Relaxed structures: CuHg2AlSe4

In CuHg2AlSe4, a fraction x of the Hg atoms was replaced by Cd. Every composition used one cell of 8 atoms with 2 of these sites, and the atoms and the lattice relaxed.

CuHg2AlSe4 (I-4), relaxed in PBEsol (Quantum ESPRESSO):
{"group": "I-4", "cell": {"a": 5.87, "c": 11.498}, "sites": [["Al", "2c", 0, 0.5, 0.25], ["Cu", "2a", 0, 0, 0], ["Hg", "2b", 0, 0, 0.5], ["Hg", "2d", 0, 0.5, 0.75], ["Se", "8g", 0.2109, 0.2485, 0.1233]]}

CuHg2AlSe4 (I-4), relaxed in LDA (GPAW):
{"group": "I-4", "cell": {"a": 5.81, "c": 11.395}, "sites": [["Al", "2c", 0, 0.5, 0.25], ["Cu", "2a", 0, 0, 0], ["Hg", "2b", 0, 0, 0.5], ["Hg", "2d", 0, 0.5, 0.75], ["Se", "8g", 0.2114, 0.248, 0.1231]]}

CuHg2AlSe4 (I-4), relaxed in TM (VASP):
{"group": "I-4", "cell": {"a": 5.895, "c": 11.451}, "sites": [["Al", "2c", 0, 0.5, 0.25], ["Cu", "2a", 0, 0, 0], ["Hg", "2b", 0, 0, 0.5], ["Hg", "2d", 0, 0.5, 0.75], ["Se", "8g", 0.2086, 0.2507, 0.1242]]}

CuHg2AlSe4 (I-4), relaxed in SCAN (GPAW):
{"group": "I-4", "cell": {"a": 5.895, "c": 11.524}, "sites": [["Al", "2c", 0, 0.5, 0.25], ["Cu", "2a", 0, 0, 0], ["Hg", "2b", 0, 0, 0.5], ["Hg", "2d", 0, 0.5, 0.75], ["Se", "8g", 0.2105, 0.251, 0.1243]]}

CuHg2AlSe4 (I-4), relaxed in B3PW91 (VASP):
{"group": "I-4", "cell": {"a": 5.922, "c": 11.674}, "sites": [["Al", "2c", 0, 0.5, 0.25], ["Cu", "2a", 0, 0, 0], ["Hg", "2b", 0, 0, 0.5], ["Hg", "2d", 0, 0.5, 0.75], ["Se", "8g", 0.2123, 0.2535, 0.1257]]}

CuHg2AlSe4 (I-4), relaxed in HSE06 (VASP):
{"group": "I-4", "cell": {"a": 5.903, "c": 11.666}, "sites": [["Al", "2c", 0, 0.5, 0.25], ["Cu", "2a", 0, 0, 0], ["Hg", "2b", 0, 0, 0.5], ["Hg", "2d", 0, 0.5, 0.75], ["Se", "8g", 0.2132, 0.2537, 0.1258]]}

CuCdHgAlSe4 (I-4), relaxed in PBEsol (Quantum ESPRESSO):
{"group": "I-4", "cell": {"a": 5.853, "c": 11.497}, "sites": [["Al", "2c", 0, 0.5, 0.25], ["Cd", "2b", 0, 0, 0.5], ["Cu", "2a", 0, 0, 0], ["Hg", "2d", 0, 0.5, 0.75], ["Se", "8g", 0.2128, 0.2511, 0.1227]]}

CuCdHgAlSe4 (I-4), relaxed in LDA (GPAW):
{"group": "I-4", "cell": {"a": 5.787, "c": 11.382}, "sites": [["Al", "2c", 0, 0.5, 0.25], ["Cd", "2b", 0, 0, 0.5], ["Cu", "2a", 0, 0, 0], ["Hg", "2d", 0, 0.5, 0.75], ["Se", "8g", 0.214, 0.2511, 0.1221]]}

CuCdHgAlSe4 (I-4), relaxed in TM (VASP):
{"group": "I-4", "cell": {"a": 5.873, "c": 11.472}, "sites": [["Al", "2c", 0, 0.5, 0.25], ["Cd", "2b", 0, 0, 0.5], ["Cu", "2a", 0, 0, 0], ["Hg", "2d", 0, 0.5, 0.75], ["Se", "8g", 0.2108, 0.2534, 0.1235]]}

CuCdHgAlSe4 (I-4), relaxed in SCAN (GPAW):
{"group": "I-4", "cell": {"a": 5.875, "c": 11.536}, "sites": [["Al", "2c", 0, 0.5, 0.25], ["Cd", "2b", 0, 0, 0.5], ["Cu", "2a", 0, 0, 0], ["Hg", "2d", 0, 0.5, 0.75], ["Se", "8g", 0.2127, 0.2538, 0.1237]]}

CuCdHgAlSe4 (I-4), relaxed in B3PW91 (VASP):
{"group": "I-4", "cell": {"a": 5.906, "c": 11.675}, "sites": [["Al", "2c", 0, 0.5, 0.25], ["Cd", "2b", 0, 0, 0.5], ["Cu", "2a", 0, 0, 0], ["Hg", "2d", 0, 0.5, 0.75], ["Se", "8g", 0.2139, 0.2557, 0.1251]]}

CuCdHgAlSe4 (I-4), relaxed in HSE06 (VASP):
{"group": "I-4", "cell": {"a": 5.885, "c": 11.661}, "sites": [["Al", "2c", 0, 0.5, 0.25], ["Cd", "2b", 0, 0, 0.5], ["Cu", "2a", 0, 0, 0], ["Hg", "2d", 0, 0.5, 0.75], ["Se", "8g", 0.2144, 0.2555, 0.1254]]}

CuCd2AlSe4 (I-4), relaxed in PBEsol (Quantum ESPRESSO):
{"group": "I-4", "cell": {"a": 5.84, "c": 11.482}, "sites": [["Al", "2c", 0, 0.5, 0.25], ["Cd", "2b", 0, 0, 0.5], ["Cd", "2d", 0, 0.5, 0.75], ["Cu", "2a", 0, 0, 0], ["Se", "8g", 0.2148, 0.2498, 0.1239]]}

CuCd2AlSe4 (I-4), relaxed in TM (VASP):
{"group": "I-4", "cell": {"a": 5.859, "c": 11.464}, "sites": [["Al", "2c", 0, 0.5, 0.25], ["Cd", "2b", 0, 0, 0.5], ["Cd", "2d", 0, 0.5, 0.75], ["Cu", "2a", 0, 0, 0], ["Se", "8g", 0.2132, 0.2518, 0.1247]]}

CuCd2AlSe4 (I-4), relaxed in B3PW91 (VASP):
{"group": "I-4", "cell": {"a": 5.903, "c": 11.661}, "sites": [["Al", "2c", 0, 0.5, 0.25], ["Cd", "2b", 0, 0, 0.5], ["Cd", "2d", 0, 0.5, 0.75], ["Cu", "2a", 0, 0, 0], ["Se", "8g", 0.2158, 0.2547, 0.1261]]}

CuCd2AlSe4 (I-4), relaxed in HSE06 (VASP):
{"group": "I-4", "cell": {"a": 5.887, "c": 11.643}, "sites": [["Al", "2c", 0, 0.5, 0.25], ["Cd", "2b", 0, 0, 0.5], ["Cd", "2d", 0, 0.5, 0.75], ["Cu", "2a", 0, 0, 0], ["Se", "8g", 0.216, 0.2548, 0.1262]]}
